Trigonal Ca2MgRhO6 from first principles

Ca2MgRhO6 was built from Sr2MgRhO6 (R-3) by replacing Sr by Ca.

We optimised the atoms and lattice with plane-wave r2SCAN in VASP, keeping the symmetry. For comparison we relaxed it with PBEsol (VASP) and the machine-learned potential SevenNet-l3i5.

Computing times, on virtual CPUs of a shared Intel Xeon server
Method | k-points | One run
r2SCAN (VASP) | 8×8×8 | not given
PBEsol (VASP) | 8×8×8 | not given
v2-sregTM (VASP) | 8×8×8 | not given
SevenNet-l3i5 | n/a | under 1 s on 1 CPU
PBEsol+DMFT (w2dynamics) | 8×8×8 | 10 min on 8 CPUs
One run is the wall time to compute the 10-atom cell from scratch, at fixed geometry with those k-points, plus any analysis of its bands, orbitals and charges, which differs between methods. DMFT's k-points and times are for primitive cells, which can have fewer atoms, and one run covers its bands and all the iterations of its loop.

The spins were started parallel, and another order may lie lower.

Band gap (eV): r2SCAN gives 0.11, PBEsol gives 0.00
Formation energy (eV/atom): r2SCAN gives −2.217, PBEsol gives −2.074, SevenNet-l3i5 gives −1.897
Spin moment per atom (μB): r2SCAN gives 0.30, PBEsol gives 0.23
Volume per atom (Å³): r2SCAN gives 11.45, PBEsol gives 11.31, SevenNet-l3i5 gives 11.84

The r2SCAN gap is so narrow that the bands may be crossed or inverted. Dynamical mean-field theory (PBEsol+DMFT in w2dynamics; U = 4.5 eV and J = 0.67 eV on Rh d; a static U of 8 eV on O p) describes the paramagnet at 600 K. Such results depend on U and J, and some true Mott insulators stay metals. The paramagnet is a bad metal, in which d electrons of Rh scatter too strongly to form quasiparticles, so it has no mass enhancement. It has unscreened d moments of up to 1.5 μB.

At 0 K, SevenNet-l3i5 finds it unstable, with imaginary vibration at the zone centre (down to 57i cm⁻¹).

The crystal is trigonal (R-3). Its primitive cell in POSCAR format:
Ca2MgRhO6
1.0
2.7519 1.5888 4.3636
-2.7519 1.5888 4.3636
0 -3.1776 4.3636
O Mg Ca Rh
6 1 2 1
Direct
0.2634 0.6658 0.8196
0.7366 0.3342 0.1804
0.8196 0.2634 0.6658
0.1804 0.7366 0.3342
0.6658 0.8196 0.2634
0.3342 0.1804 0.7366
0 0 0
0.253 0.253 0.253
0.747 0.747 0.747
0.5 0.5 0.5